Relaxed structures: HfSn2Se6

Sheets with different numbers of (0001) layers were taken from layered HfSn2Se6, stacked as in the bulk. Each sheet stands free in vacuum, and its atoms and in-plane lattice relaxed.

A sheet of HfSn2Se6 (R-3), 1 layer, relaxed in HSE06+D3 (VASP):
9
Lattice="6.5901 0 0 -3.295 5.7072 0 0 0 16.1927" pbc="T T F"
Se 4.398 0 6.532
Se 1.096 1.898 6.532
Se -2.199 3.809 6.532
Hf 0 0 8.096
Sn 3.295 1.902 8.096
Sn 0 3.805 8.096
Se 2.192 0 9.661
Se -1.096 1.898 9.661
Se 2.199 3.809 9.661

A sheet of HfSn2Se6 (R-3), 1 layer, relaxed in rVV10 (our DFT code):
9
Lattice="6.7294 0 0 -3.3647 5.8278 0 0 0 16.1927" pbc="T T F"
Se 4.515 0 6.49
Se 1.107 1.918 6.49
Se -2.257 3.91 6.49
Hf 0 0 8.096
Sn 3.365 1.943 8.096
Sn 0 3.885 8.096
Se 2.215 0 9.703
Se -1.107 1.918 9.703
Se 2.257 3.91 9.703

A sheet of HfSn2Se6 (R-3), 1 layer, relaxed in r2SCAN+D3(BJ) (our DFT code):
9
Lattice="6.6111 0 0 -3.3055 5.7254 0 0 0 16.1927" pbc="T T F"
Se 4.414 0 6.526
Se 1.098 1.902 6.526
Se -2.207 3.823 6.526
Hf 0 0 8.096
Sn 3.306 1.908 8.096
Sn 0 3.817 8.096
Se 2.197 0 9.667
Se -1.098 1.902 9.667
Se 2.207 3.823 9.667

A sheet of HfSn2Se6 (R-3), 2 layers, relaxed in HSE06+D3 (VASP):
18
Lattice="6.5893 0 0 -3.2947 5.7065 0 0 0 22.2756" pbc="T T F"
Se 4.404 0.002 6.359
Se 1.094 1.892 6.359
Se 4.386 3.813 6.359
Hf 0 0 7.94
Sn 3.295 1.902 7.917
Sn 0 3.804 7.913
Se -1.096 1.903 9.485
Se 2.195 3.806 9.485
Se -1.099 5.704 9.485
Se 1.096 1.901 12.79
Se -2.196 3.807 12.79
Se 1.1 5.705 12.79
Hf 0 3.804 14.335
Sn 0 0 14.362
Sn 3.295 1.902 14.358
Se -1.094 1.912 15.917
Se 2.185 3.803 15.917
Se -1.091 5.698 15.917

A sheet of HfSn2Se6 (R-3), 2 layers, relaxed in rVV10 (our DFT code):
18
Lattice="6.7511 0 0 -3.3755 5.8466 0 0 0 22.2756" pbc="T T F"
Se 4.488 0.002 6.466
Se 1.134 1.958 6.466
Se 4.505 3.886 6.466
Hf 0 0 7.885
Sn 0 3.898 8.15
Sn 3.376 1.949 8.154
Se -1.08 1.879 9.672
Se 2.289 3.972 9.672
Se -1.209 5.843 9.672
Se 1.08 2.019 12.604
Se -2.167 3.902 12.604
Se 1.087 5.772 12.604
Sn 0 0 14.126
Sn 3.376 1.949 14.121
Hf 0 3.898 14.39
Se 2.246 0.012 15.809
Se 5.618 1.939 15.809
Se 2.263 3.895 15.809

A sheet of HfSn2Se6 (R-3), 2 layers, relaxed in r2SCAN+D3(BJ) (our DFT code):
18
Lattice="6.6095 0 0 -3.3048 5.724 0 0 0 22.2756" pbc="T T F"
Se 4.422 0.002 6.421
Se 1.096 1.893 6.421
Se 4.396 3.828 6.421
Hf 0 0 8.021
Sn 3.305 1.908 7.982
Sn 0 3.816 7.975
Se -1.099 1.911 9.562
Se 2.199 3.817 9.562
Se -1.101 5.72 9.562
Se 1.099 1.905 12.714
Se -2.204 3.82 12.714
Se 1.105 5.723 12.714
Sn 0 0 14.3
Sn 3.305 1.908 14.294
Hf 0 3.816 14.255
Se -1.096 1.923 15.854
Se 2.188 3.814 15.854
Se -1.092 5.712 15.854
